Relaxed structures: Ca2H3Br

One point defect at a time was put into Ca2H3Br: Ca vacancy; Br vacancy; Ca interstitial. The perfect cell has 54 atoms. Its lattice was held, and the atoms relaxed.

A neutral Ca vacancy in Ca2H3Br (P-3m1), 54-atom cell, relaxed in HSE06 (doubtful: the cell, or its vacuum, may be too small for this result):
{"group": "R3m", "cell": {"a": 11.709, "c": 20.63}, "sites": [["Br", "9b", 0.1099, 0.5549, 0.3913], ["Br", "9b", 0.1102, 0.2204, 0.3892], ["Br", "9b", 0.1107, 0.2213, 0.058], ["Ca", "3a", 0, 0, 0.2857], ["Ca", "3a", 0, 0, 0.6236], ["Ca", "9b", 0.2078, 0.1039, 0.8329], ["Ca", "9b", 0.2146, 0.4291, 0.1584], ["Ca", "9b", 0.2209, 0.4418, 0.8276], ["Ca", "18c", 0.0094, 0.3382, 0.9545], ["H", "3a", 0, 0, 0.176], ["H", "3a", 0, 0, 0.5221], ["H", "3a", 0, 0, 0.8307], ["H", "9b", 0.0608, 0.1216, 0.5307], ["H", "9b", 0.0982, 0.5491, 0.5545], ["H", "9b", 0.1051, 0.5525, 0.8897], ["H", "9b", 0.1941, 0.3883, 0.5982], ["H", "9b", 0.2161, 0.1081, 0.2724], ["H", "9b", 0.2184, 0.1092, 0.6039], ["H", "18c", 0.003, 0.3421, 0.1771]]}

A neutral Ca vacancy in Ca2H3Br (P-3m1), 54-atom cell, relaxed in PBEsol (doubtful: the cell, or its vacuum, may be too small for this result):
{"group": "R3m", "cell": {"a": 11.555, "c": 20.217}, "sites": [["Br", "9b", 0.1091, 0.5545, 0.3907], ["Br", "9b", 0.1097, 0.2194, 0.0574], ["Br", "9b", 0.1102, 0.2204, 0.3902], ["Ca", "3a", 0, 0, 0.2866], ["Ca", "3a", 0, 0, 0.6251], ["Ca", "9b", 0.209, 0.1045, 0.8312], ["Ca", "9b", 0.2151, 0.4301, 0.1577], ["Ca", "9b", 0.2212, 0.4424, 0.8268], ["Ca", "18c", 0.0088, 0.3376, 0.9549], ["H", "3a", 0, 0, 0.1762], ["H", "3a", 0, 0, 0.5229], ["H", "3a", 0, 0, 0.8301], ["H", "9b", 0.0632, 0.1265, 0.5337], ["H", "9b", 0.0973, 0.5486, 0.554], ["H", "9b", 0.1049, 0.5524, 0.89], ["H", "9b", 0.1967, 0.3933, 0.5984], ["H", "9b", 0.2163, 0.1082, 0.2723], ["H", "9b", 0.2189, 0.1094, 0.6035], ["H", "18c", 0.0025, 0.3409, 0.1769]]}

A neutral Ca vacancy in Ca2H3Br (P-3m1), 54-atom cell, relaxed in r2SCAN (doubtful: the cell, or its vacuum, may be too small for this result):
{"group": "R3m", "cell": {"a": 11.68, "c": 20.564}, "sites": [["Br", "9b", 0.1098, 0.5549, 0.391], ["Br", "9b", 0.1101, 0.2203, 0.3897], ["Br", "9b", 0.1103, 0.2206, 0.0576], ["Ca", "3a", 0, 0, 0.2859], ["Ca", "3a", 0, 0, 0.6241], ["Ca", "9b", 0.2082, 0.1041, 0.8323], ["Ca", "9b", 0.2147, 0.4294, 0.1583], ["Ca", "9b", 0.221, 0.442, 0.8274], ["Ca", "18c", 0.0093, 0.3378, 0.9546], ["H", "3a", 0, 0, 0.1761], ["H", "3a", 0, 0, 0.5225], ["H", "3a", 0, 0, 0.8311], ["H", "9b", 0.0612, 0.1224, 0.5314], ["H", "9b", 0.0975, 0.5487, 0.5544], ["H", "9b", 0.1051, 0.5526, 0.8896], ["H", "9b", 0.195, 0.39, 0.5981], ["H", "9b", 0.2161, 0.108, 0.2724], ["H", "9b", 0.2187, 0.1094, 0.604], ["H", "18c", 0.003, 0.3419, 0.1771]]}

A neutral Br vacancy in Ca2H3Br (P-3m1), 54-atom cell, spin-polarized, relaxed in HSE06:
{"group": "R-3m", "cell": {"a": 11.709, "c": 20.63}, "sites": [["Br", "6c", 0, 0, 0.3333], ["Br", "18f", 0, 0.3325, 0], ["Ca", "18h", 0.1107, 0.5554, 0.1051], ["Ca", "18h", 0.1108, 0.2216, 0.1043], ["Ca", "18h", 0.111, 0.2221, 0.7723], ["H", "3b", 0, 0, 0.5], ["H", "6c", 0, 0, 0.167], ["H", "18g", 0, 0.3354, 0.5], ["H", "18h", 0.1104, 0.2207, 0.8848], ["H", "18h", 0.1105, 0.5553, 0.2161], ["H", "18h", 0.1108, 0.5554, 0.8828]]}

A neutral Br vacancy in Ca2H3Br (P-3m1), 54-atom cell, spin-polarized, relaxed in PBEsol:
{"group": "R-3m", "cell": {"a": 11.555, "c": 20.217}, "sites": [["Br", "6c", 0, 0, 0.3333], ["Br", "18f", 0, 0.3324, 0], ["Ca", "18h", 0.1108, 0.5554, 0.1044], ["Ca", "18h", 0.1109, 0.2218, 0.1037], ["Ca", "18h", 0.111, 0.222, 0.7716], ["H", "3b", 0, 0, 0.5], ["H", "6c", 0, 0, 0.1673], ["H", "18g", 0, 0.3351, 0.5], ["H", "18h", 0.1104, 0.2208, 0.8846], ["H", "18h", 0.1106, 0.5553, 0.2161], ["H", "18h", 0.1107, 0.5553, 0.8828]]}

A neutral Br vacancy in Ca2H3Br (P-3m1), 54-atom cell, spin-polarized, relaxed in r2SCAN:
{"group": "R-3m", "cell": {"a": 11.68, "c": 20.564}, "sites": [["Br", "6c", 0, 0, 0.3333], ["Br", "18f", 0, 0.3326, 0], ["Ca", "18h", 0.1108, 0.5554, 0.1049], ["Ca", "18h", 0.1109, 0.2217, 0.1042], ["Ca", "18h", 0.111, 0.222, 0.7722], ["H", "3b", 0, 0, 0.5], ["H", "6c", 0, 0, 0.1671], ["H", "18g", 0, 0.3354, 0.5], ["H", "18h", 0.1103, 0.2206, 0.8848], ["H", "18h", 0.1106, 0.5553, 0.216], ["H", "18h", 0.1108, 0.5554, 0.8827]]}

A neutral Ca interstitial in Ca2H3Br (P-3m1), 54-atom cell, spin-polarized, relaxed in HSE06:
{"group": "R3m", "cell": {"a": 11.709, "c": 20.63}, "sites": [["Br", "9b", 0.0722, 0.5361, 0.7326], ["Br", "9b", 0.1003, 0.5502, 0.3868], ["Br", "9b", 0.1091, 0.2181, 0.3917], ["Ca", "3a", 0, 0, 0.0315], ["Ca", "3a", 0, 0, 0.2901], ["Ca", "3a", 0, 0, 0.6243], ["Ca", "3a", 0, 0, 0.9113], ["Ca", "9b", 0.2155, 0.1077, 0.5008], ["Ca", "9b", 0.2189, 0.4378, 0.485], ["Ca", "9b", 0.221, 0.1105, 0.1657], ["Ca", "18c", 0.0116, 0.3433, 0.62], ["H", "3a", 0, 0, 0.1348], ["H", "3a", 0, 0, 0.5142], ["H", "3a", 0, 0, 0.8091], ["H", "9b", 0.0902, 0.1803, 0.2211], ["H", "9b", 0.1061, 0.2122, 0.8736], ["H", "9b", 0.1086, 0.5543, 0.2281], ["H", "9b", 0.2016, 0.1008, 0.9499], ["H", "9b", 0.2169, 0.4338, 0.9417], ["H", "9b", 0.2177, 0.4354, 0.2759], ["H", "18c", 0.0053, 0.3349, 0.1779]]}

A neutral Ca interstitial in Ca2H3Br (P-3m1), 54-atom cell, spin-polarized, relaxed in PBEsol:
{"group": "R3m", "cell": {"a": 11.555, "c": 20.217}, "sites": [["Br", "9b", 0.0719, 0.536, 0.7321], ["Br", "9b", 0.1003, 0.5502, 0.3875], ["Br", "9b", 0.1085, 0.217, 0.3908], ["Ca", "3a", 0, 0, 0.0324], ["Ca", "3a", 0, 0, 0.2885], ["Ca", "3a", 0, 0, 0.6255], ["Ca", "3a", 0, 0, 0.9113], ["Ca", "9b", 0.2155, 0.1077, 0.5006], ["Ca", "9b", 0.2184, 0.4369, 0.485], ["Ca", "9b", 0.2214, 0.4429, 0.8308], ["Ca", "18c", 0.009, 0.3416, 0.6204], ["H", "3a", 0, 0, 0.1385], ["H", "3a", 0, 0, 0.5147], ["H", "3a", 0, 0, 0.8086], ["H", "9b", 0.0958, 0.1916, 0.2217], ["H", "9b", 0.1072, 0.2144, 0.875], ["H", "9b", 0.1076, 0.5538, 0.2276], ["H", "9b", 0.2023, 0.1012, 0.9505], ["H", "9b", 0.2185, 0.4371, 0.9409], ["H", "9b", 0.2192, 0.4384, 0.2769], ["H", "18c", 0.0043, 0.3354, 0.1769]]}

A neutral Ca interstitial in Ca2H3Br (P-3m1), 54-atom cell, spin-polarized, relaxed in r2SCAN:
{"group": "R3m", "cell": {"a": 11.68, "c": 20.564}, "sites": [["Br", "9b", 0.0722, 0.5361, 0.7322], ["Br", "9b", 0.1008, 0.5504, 0.3873], ["Br", "9b", 0.1093, 0.2187, 0.3916], ["Ca", "3a", 0, 0, 0.0316], ["Ca", "3a", 0, 0, 0.2899], ["Ca", "3a", 0, 0, 0.6239], ["Ca", "3a", 0, 0, 0.9122], ["Ca", "9b", 0.2151, 0.1075, 0.5007], ["Ca", "9b", 0.2192, 0.4384, 0.4863], ["Ca", "9b", 0.2218, 0.1109, 0.1654], ["Ca", "18c", 0.0094, 0.3416, 0.6205], ["H", "3a", 0, 0, 0.1358], ["H", "3a", 0, 0, 0.5133], ["H", "3a", 0, 0, 0.8102], ["H", "9b", 0.0915, 0.183, 0.2216], ["H", "9b", 0.1064, 0.2127, 0.8739], ["H", "9b", 0.1109, 0.2219, 0.5613], ["H", "9b", 0.206, 0.103, 0.9468], ["H", "9b", 0.2174, 0.4349, 0.9414], ["H", "9b", 0.2179, 0.4358, 0.276], ["H", "18c", 0.0051, 0.3353, 0.1781]]}
